Relaxed structures: ZrNb5N6

Biaxial strain was applied to ZrNb5N6 in the (10-10) plane. Positive strain is tensile. Indices refer to the conventional cell of the ordered crystal (R32). On the hexagonal axes of the simpler crystal in which Zr and Nb aren't told apart, (10-10) is of the type {11-20}. The atoms and the rest of the lattice relaxed, so that the only stress is the imposed one.

ZrNb5N6 (R32), +1.5% biaxial strain in the (10-10) plane, relaxed in r2SCAN (VASP):
{"group": "C2", "cell": {"a": 8.925, "b": 5.278, "c": 6.386, "beta": 117.77}, "sites": [["N", "4c", 0.0841, 0.831, 0.7448], ["N", "4c", 0.085, 0.3378, 0.2549], ["N", "4c", 0.2458, 0.3311, 0.7449], ["Nb", "2b", 0, 0.1655, 0.5], ["Nb", "4c", 0.1662, 0.5013, 0.0001], ["Nb", "4c", 0.1664, 0.6655, 0.4994], ["Zr", "2a", 0, 0.0012, 0]]}

ZrNb5N6 (R32), +1.5% biaxial strain in the (10-10) plane, relaxed in PBEsol (Quantum ESPRESSO):
{"group": "C2", "cell": {"a": 8.88, "b": 5.253, "c": 6.316, "beta": 117.96}, "sites": [["N", "4c", 0.0845, 0.8306, 0.7453], ["N", "4c", 0.0848, 0.3383, 0.2545], ["N", "4c", 0.2457, 0.3309, 0.7453], ["Nb", "2b", 0, 0.1652, 0.5], ["Nb", "4c", 0.1663, 0.5013, 0], ["Nb", "4c", 0.1666, 0.6657, 0.4994], ["Zr", "2a", 0, 0.0013, 0]]}

ZrNb5N6 (R32), +3% biaxial strain in the (10-10) plane, relaxed in r2SCAN (VASP):
{"group": "C2", "cell": {"a": 8.85, "b": 5.356, "c": 6.449, "beta": 117.23}, "sites": [["N", "4c", 0.084, 0.831, 0.7443], ["N", "4c", 0.0851, 0.3376, 0.2551], ["N", "4c", 0.2457, 0.3311, 0.7446], ["Nb", "2b", 0, 0.1647, 0.5], ["Nb", "4c", 0.1658, 0.502, 0.0001], ["Nb", "4c", 0.1662, 0.665, 0.4989], ["Zr", "2a", 0, 0.002, 0]]}

ZrNb5N6 (R32), +3% biaxial strain in the (10-10) plane, relaxed in PBEsol (Quantum ESPRESSO):
{"group": "C2", "cell": {"a": 8.802, "b": 5.33, "c": 6.377, "beta": 117.41}, "sites": [["N", "4c", 0.0845, 0.8307, 0.7448], ["N", "4c", 0.0849, 0.338, 0.2547], ["N", "4c", 0.2455, 0.331, 0.7449], ["Nb", "2b", 0, 0.1643, 0.5], ["Nb", "4c", 0.1659, 0.5021, 0], ["Nb", "4c", 0.1663, 0.6649, 0.4988], ["Zr", "2a", 0, 0.0021, 0]]}

ZrNb5N6 (R32), +4.5% biaxial strain in the (10-10) plane, relaxed in r2SCAN (VASP):
{"group": "C2", "cell": {"a": 8.784, "b": 5.434, "c": 6.514, "beta": 116.73}, "sites": [["N", "4c", 0.0839, 0.8311, 0.7438], ["N", "4c", 0.0852, 0.3376, 0.2554], ["N", "4c", 0.2455, 0.3311, 0.7443], ["Nb", "2b", 0, 0.1652, 0.5], ["Nb", "4c", 0.1654, 0.5013, 0.0001], ["Nb", "4c", 0.166, 0.6655, 0.4983], ["Zr", "2a", 0, 0.0016, 0]]}

ZrNb5N6 (R32), +4.5% biaxial strain in the (10-10) plane, relaxed in PBEsol (Quantum ESPRESSO):
{"group": "C2", "cell": {"a": 8.734, "b": 5.408, "c": 6.441, "beta": 116.9}, "sites": [["N", "4c", 0.0844, 0.8308, 0.7442], ["N", "4c", 0.0851, 0.338, 0.255], ["N", "4c", 0.2453, 0.3311, 0.7446], ["Nb", "2b", 0, 0.1642, 0.5], ["Nb", "4c", 0.1655, 0.5019, 0], ["Nb", "4c", 0.1661, 0.665, 0.4982], ["Zr", "2a", 0, 0.0021, 0]]}

ZrNb5N6 (R32), +4.5% biaxial strain in the (10-10) plane, other dimensions held, relaxed in r2SCAN (VASP):
{"group": "C2", "cell": {"a": 9.007, "b": 5.434, "c": 6.547, "beta": 117.3}, "sites": [["N", "4c", 0.0838, 0.8312, 0.7437], ["N", "4c", 0.0852, 0.3378, 0.2554], ["N", "4c", 0.2455, 0.3312, 0.744], ["Nb", "2b", 0, 0.1676, 0.5], ["Nb", "4c", 0.1658, 0.4991, 0.0001], ["Nb", "4c", 0.166, 0.6673, 0.4989], ["Zr", "2a", 0, 0.9994, 0]]}

ZrNb5N6 (R32), +4.5% biaxial strain in the (10-10) plane, other dimensions held, relaxed in PBEsol (Quantum ESPRESSO):
{"group": "C2", "cell": {"a": 8.964, "b": 5.408, "c": 6.475, "beta": 117.48}, "sites": [["N", "4c", 0.0844, 0.8307, 0.7443], ["N", "4c", 0.085, 0.3384, 0.255], ["N", "4c", 0.2453, 0.331, 0.7445], ["Nb", "2b", 0, 0.1666, 0.5], ["Nb", "4c", 0.1659, 0.4998, 0], ["Nb", "4c", 0.1662, 0.6668, 0.4988], ["Zr", "2a", 0, 0, 0]]}
